SrK6F8 (R-3)

SrK6F8 was derived from SrAg6F8 (R-3) by replacing Ag by K.

Method
r2SCAN: meta-GGA DFT (VASP), gave the structure
HSE06: hybrid DFT (VASP), at the r2SCAN geometry
PBEsol: plane-wave DFT (VASP), relaxed for itself

Computing times, on virtual CPUs of a shared Intel Xeon server
Method | k-points | One run
r2SCAN (VASP) | 4×4×4 | 4.8 min on 6 CPUs
PBEsol (VASP) | 4×4×4 | 4.3 min on 2 CPUs
LAK (VASP) | 4×4×4 | 7.2 min on 4 CPUs
HSEsol (VASP) | 2×2×2 | 3.1 min on 8 CPUs
HSE06 (VASP) | 2×2×2 | 2.5 min on 8 CPUs
HSE06+BSE (VASP) | 3×3×3 | 41 min on 16 CPUs
One run is the wall time to compute the 15-atom cell from scratch, at fixed geometry with those k-points, plus any analysis of its bands, orbitals and charges, which differs between methods. The time of a method with +BSE in its name includes its semilocal bands and screening, but not the run whose gap it borrows.

The cell's proportions changed by 29% as it relaxed.

Structure
The crystal is trigonal (R-3). Its primitive cell in POSCAR format:
SrK6F8
1.0
5.3821 3.1074 2.7869
-5.3821 3.1074 2.7869
0 -6.2148 2.7869
F Sr K
8 1 6
Direct
0.697 0.697 0.697
0.303 0.303 0.303
0.8109 0.6962 0.1295
0.1891 0.3038 0.8705
0.6962 0.1295 0.8109
0.3038 0.8705 0.1891
0.1295 0.8109 0.6962
0.8705 0.1891 0.3038
0 0 0
0.6986 0.8886 0.4352
0.3014 0.1114 0.5648
0.8886 0.4352 0.6986
0.1114 0.5648 0.3014
0.4352 0.6986 0.8886
0.5648 0.3014 0.1114

K has 6 F at 2.46 to 3.27 Å; Sr has 8 F at 2.53 to 2.62 Å.

Properties
Property | Method and value
Band gap (eV) | r2SCAN gives 6.18, HSE06 gives 7.49, PBEsol gives 5.42
Formation energy (eV/atom) | r2SCAN gives −3.092, PBEsol gives −2.862
Volume per atom (Å³) | r2SCAN gives 18.64, PBEsol gives 18.75
Harmonic-mean electron mass (m_e) | r2SCAN gives 0.570, PBEsol gives 0.556

In r2SCAN the gap is nearly direct; the valence edge is mainly F p; the conduction edge is mainly K s and F s. Excitons were added by the Bethe-Salpeter equation (HSE06+BSE, in VASP), on PBEsol bands moved rigidly to the gap of HSE06. In tests, such excitons' binding energies lay up to 35% above those of published calculations. The ions are held still. In a polar crystal their screening weakens the real binding, at times severalfold if it is well under 1 eV. The equation's k-mesh and limited bands can put its refractive index 5% off, or 10% near the absorption edge. HSE06's gap is often 1 to 3 eV too narrow in a wide-gap crystal, and about 1 eV in a thin film, which puts the excitons too low by as much, and an index up to 15% too high. In HSE06+BSE, the lowest direct exciton's binding energy is 1.52 eV, the lowest bright exciton's energy is 6.00 eV and the mean refractive index at 589 nm is 1.49. The binding energy counts from the smallest direct gap, and that exciton is bright.

Stability
At 0 K, the machine-learned potential PET-MAD-S 1.6 finds it unstable against strain.